Relaxed structures: MnCoNiAl

In MnCoNiAl, every Al atom was replaced by Mg, Zn or Sn. Each began in the structure of MnCoNiAl, and the atoms and the lattice relaxed within its symmetry.

MnCoNiAl (F-43m), spin-polarized, relaxed in PBEsol (our DFT code):
{"group": "F-43m", "cell": {"a": 5.686}, "sites": [["Al", "4b", 0, 0, 0.5], ["Co", "4c", 0.25, 0.25, 0.25], ["Mn", "4a", 0, 0, 0], ["Ni", "4d", 0.25, 0.25, 0.75]]}

MnCoNiAl (F-43m), spin-polarized, relaxed in WC (GPAW):
{"group": "F-43m", "cell": {"a": 5.702}, "sites": [["Al", "4b", 0, 0, 0.5], ["Co", "4c", 0.25, 0.25, 0.25], ["Mn", "4a", 0, 0, 0], ["Ni", "4d", 0.25, 0.25, 0.75]]}

MnCoNiAl (F-43m), spin-polarized, relaxed in MS-PBEl (VASP):
{"group": "F-43m", "cell": {"a": 5.731}, "sites": [["Al", "4b", 0, 0, 0.5], ["Co", "4c", 0.25, 0.25, 0.25], ["Mn", "4a", 0, 0, 0], ["Ni", "4d", 0.25, 0.25, 0.75]]}

MnCoNiAl (F-43m), spin-polarized, relaxed in r2SCAN+rVV10 (our DFT code):
{"group": "F-43m", "cell": {"a": 5.716}, "sites": [["Al", "4b", 0, 0, 0.5], ["Co", "4c", 0.25, 0.25, 0.25], ["Mn", "4a", 0, 0, 0], ["Ni", "4d", 0.25, 0.25, 0.75]]}

MnCoNiAl (F-43m), spin-polarized, relaxed in HISS (our DFT code):
{"group": "F-43m", "cell": {"a": 5.815}, "sites": [["Al", "4b", 0, 0, 0.5], ["Co", "4c", 0.25, 0.25, 0.25], ["Mn", "4a", 0, 0, 0], ["Ni", "4d", 0.25, 0.25, 0.75]]}

MnCoNiAl (F-43m), spin-polarized, relaxed in HSE06 (our DFT code):
{"group": "F-43m", "cell": {"a": 5.788}, "sites": [["Al", "4b", 0, 0, 0.5], ["Co", "4c", 0.25, 0.25, 0.25], ["Mn", "4a", 0, 0, 0], ["Ni", "4d", 0.25, 0.25, 0.75]]}

MnCoNiMg (F-43m), spin-polarized, relaxed in PBEsol (our DFT code):
{"group": "F-43m", "cell": {"a": 5.771}, "sites": [["Co", "4c", 0.25, 0.25, 0.25], ["Mg", "4b", 0, 0, 0.5], ["Mn", "4a", 0, 0, 0], ["Ni", "4d", 0.25, 0.25, 0.75]]}

MnCoNiMg (F-43m), spin-polarized, relaxed in WC (GPAW):
{"group": "F-43m", "cell": {"a": 5.788}, "sites": [["Co", "4c", 0.25, 0.25, 0.25], ["Mg", "4b", 0, 0, 0.5], ["Mn", "4a", 0, 0, 0], ["Ni", "4d", 0.25, 0.25, 0.75]]}

MnCoNiMg (F-43m), spin-polarized, relaxed in MS-PBEl (VASP):
{"group": "F-43m", "cell": {"a": 5.867}, "sites": [["Co", "4c", 0.25, 0.25, 0.25], ["Mg", "4b", 0, 0, 0.5], ["Mn", "4a", 0, 0, 0], ["Ni", "4d", 0.25, 0.25, 0.75]]}

MnCoNiMg (F-43m), spin-polarized, relaxed in r2SCAN+rVV10 (our DFT code):
{"group": "F-43m", "cell": {"a": 5.842}, "sites": [["Co", "4c", 0.25, 0.25, 0.25], ["Mg", "4b", 0, 0, 0.5], ["Mn", "4a", 0, 0, 0], ["Ni", "4d", 0.25, 0.25, 0.75]]}

MnCoNiMg (F-43m), spin-polarized, relaxed in HISS (our DFT code) (doubtful):
{"group": "F-43m", "cell": {"a": 6.136}, "sites": [["Co", "4c", 0.25, 0.25, 0.25], ["Mg", "4b", 0, 0, 0.5], ["Mn", "4a", 0, 0, 0], ["Ni", "4d", 0.25, 0.25, 0.75]]}

MnCoNiMg (F-43m), spin-polarized, relaxed in HSE06 (our DFT code) (doubtful):
{"group": "F-43m", "cell": {"a": 6.073}, "sites": [["Co", "4c", 0.25, 0.25, 0.25], ["Mg", "4b", 0, 0, 0.5], ["Mn", "4a", 0, 0, 0], ["Ni", "4d", 0.25, 0.25, 0.75]]}

MnCoNiZn (F-43m), spin-polarized, relaxed in PBEsol (our DFT code):
{"group": "F-43m", "cell": {"a": 5.645}, "sites": [["Co", "4c", 0.25, 0.25, 0.25], ["Mn", "4a", 0, 0, 0], ["Ni", "4d", 0.25, 0.25, 0.75], ["Zn", "4b", 0, 0, 0.5]]}

MnCoNiZn (F-43m), spin-polarized, relaxed in WC (GPAW):
{"group": "F-43m", "cell": {"a": 5.664}, "sites": [["Co", "4c", 0.25, 0.25, 0.25], ["Mn", "4a", 0, 0, 0], ["Ni", "4d", 0.25, 0.25, 0.75], ["Zn", "4b", 0, 0, 0.5]]}

MnCoNiZn (F-43m), spin-polarized, relaxed in MS-PBEl (VASP):
{"group": "F-43m", "cell": {"a": 5.703}, "sites": [["Co", "4c", 0.25, 0.25, 0.25], ["Mn", "4a", 0, 0, 0], ["Ni", "4d", 0.25, 0.25, 0.75], ["Zn", "4b", 0, 0, 0.5]]}

MnCoNiZn (F-43m), spin-polarized, relaxed in r2SCAN+rVV10 (our DFT code):
{"group": "F-43m", "cell": {"a": 5.699}, "sites": [["Co", "4c", 0.25, 0.25, 0.25], ["Mn", "4a", 0, 0, 0], ["Ni", "4d", 0.25, 0.25, 0.75], ["Zn", "4b", 0, 0, 0.5]]}

MnCoNiZn (F-43m), spin-polarized, relaxed in HISS (our DFT code) (doubtful):
{"group": "F-43m", "cell": {"a": 5.928}, "sites": [["Co", "4c", 0.25, 0.25, 0.25], ["Mn", "4a", 0, 0, 0], ["Ni", "4d", 0.25, 0.25, 0.75], ["Zn", "4b", 0, 0, 0.5]]}

MnCoNiZn (F-43m), spin-polarized, relaxed in HSE06 (our DFT code) (doubtful):
{"group": "F-43m", "cell": {"a": 5.902}, "sites": [["Co", "4c", 0.25, 0.25, 0.25], ["Mn", "4a", 0, 0, 0], ["Ni", "4d", 0.25, 0.25, 0.75], ["Zn", "4b", 0, 0, 0.5]]}

MnCoNiSn (F-43m), spin-polarized, relaxed in r2SCAN (our DFT code):
{"group": "F-43m", "cell": {"a": 6.038}, "sites": [["Co", "4c", 0.25, 0.25, 0.25], ["Mn", "4a", 0, 0, 0], ["Ni", "4d", 0.25, 0.25, 0.75], ["Sn", "4b", 0, 0, 0.5]]}

MnCoNiSn (F-43m), spin-polarized, relaxed in PBEsol (our DFT code):
{"group": "F-43m", "cell": {"a": 5.943}, "sites": [["Co", "4c", 0.25, 0.25, 0.25], ["Mn", "4a", 0, 0, 0], ["Ni", "4d", 0.25, 0.25, 0.75], ["Sn", "4b", 0, 0, 0.5]]}

MnCoNiSn (F-43m), spin-polarized, relaxed in WC (GPAW):
{"group": "F-43m", "cell": {"a": 5.954}, "sites": [["Co", "4c", 0.25, 0.25, 0.25], ["Mn", "4a", 0, 0, 0], ["Ni", "4d", 0.25, 0.25, 0.75], ["Sn", "4b", 0, 0, 0.5]]}

MnCoNiSn (F-43m), spin-polarized, relaxed in MS-PBEl (VASP):
{"group": "F-43m", "cell": {"a": 6.034}, "sites": [["Co", "4c", 0.25, 0.25, 0.25], ["Mn", "4a", 0, 0, 0], ["Ni", "4d", 0.25, 0.25, 0.75], ["Sn", "4b", 0, 0, 0.5]]}

MnCoNiSn (F-43m), spin-polarized, relaxed in r2SCAN+rVV10 (our DFT code):
{"group": "F-43m", "cell": {"a": 6.016}, "sites": [["Co", "4c", 0.25, 0.25, 0.25], ["Mn", "4a", 0, 0, 0], ["Ni", "4d", 0.25, 0.25, 0.75], ["Sn", "4b", 0, 0, 0.5]]}

MnCoNiSn (F-43m), spin-polarized, relaxed in HISS (our DFT code):
{"group": "F-43m", "cell": {"a": 6.097}, "sites": [["Co", "4c", 0.25, 0.25, 0.25], ["Mn", "4a", 0, 0, 0], ["Ni", "4d", 0.25, 0.25, 0.75], ["Sn", "4b", 0, 0, 0.5]]}

MnCoNiSn (F-43m), spin-polarized, relaxed in HSE06 (our DFT code):
{"group": "F-43m", "cell": {"a": 6.088}, "sites": [["Co", "4c", 0.25, 0.25, 0.25], ["Mn", "4a", 0, 0, 0], ["Ni", "4d", 0.25, 0.25, 0.75], ["Sn", "4b", 0, 0, 0.5]]}

MnCoNiSn (F-43m), held on the lattice of MnCoNiAl, spin-polarized, relaxed in r2SCAN (our DFT code):
{"group": "F-43m", "cell": {"a": 5.731}, "sites": [["Co", "4c", 0.25, 0.25, 0.25], ["Mn", "4a", 0, 0, 0], ["Ni", "4d", 0.25, 0.25, 0.75], ["Sn", "4b", 0, 0, 0.5]]}

MnCoNiSn (F-43m), held on the lattice of MnCoNiAl, spin-polarized, relaxed in PBEsol (our DFT code):
{"group": "F-43m", "cell": {"a": 5.686}, "sites": [["Co", "4c", 0.25, 0.25, 0.25], ["Mn", "4a", 0, 0, 0], ["Ni", "4d", 0.25, 0.25, 0.75], ["Sn", "4b", 0, 0, 0.5]]}

MnCoNiSn (F-43m), held on the lattice of MnCoNiAl, spin-polarized, relaxed in WC (GPAW):
{"group": "F-43m", "cell": {"a": 5.702}, "sites": [["Co", "4c", 0.25, 0.25, 0.25], ["Mn", "4a", 0, 0, 0], ["Ni", "4d", 0.25, 0.25, 0.75], ["Sn", "4b", 0, 0, 0.5]]}

MnCoNiSn (F-43m), held on the lattice of MnCoNiAl, spin-polarized, relaxed in MS-PBEl (VASP):
{"group": "F-43m", "cell": {"a": 5.731}, "sites": [["Co", "4c", 0.25, 0.25, 0.25], ["Mn", "4a", 0, 0, 0], ["Ni", "4d", 0.25, 0.25, 0.75], ["Sn", "4b", 0, 0, 0.5]]}

MnCoNiSn (F-43m), held on the lattice of MnCoNiAl, spin-polarized, relaxed in r2SCAN+rVV10 (our DFT code):
{"group": "F-43m", "cell": {"a": 5.716}, "sites": [["Co", "4c", 0.25, 0.25, 0.25], ["Mn", "4a", 0, 0, 0], ["Ni", "4d", 0.25, 0.25, 0.75], ["Sn", "4b", 0, 0, 0.5]]}

MnCoNiSn (F-43m), held on the lattice of MnCoNiAl, spin-polarized, relaxed in HISS (our DFT code):
{"group": "F-43m", "cell": {"a": 5.815}, "sites": [["Co", "4c", 0.25, 0.25, 0.25], ["Mn", "4a", 0, 0, 0], ["Ni", "4d", 0.25, 0.25, 0.75], ["Sn", "4b", 0, 0, 0.5]]}

MnCoNiSn (F-43m), held on the lattice of MnCoNiAl, spin-polarized, relaxed in HSE06 (our DFT code):
{"group": "F-43m", "cell": {"a": 5.788}, "sites": [["Co", "4c", 0.25, 0.25, 0.25], ["Mn", "4a", 0, 0, 0], ["Ni", "4d", 0.25, 0.25, 0.75], ["Sn", "4b", 0, 0, 0.5]]}
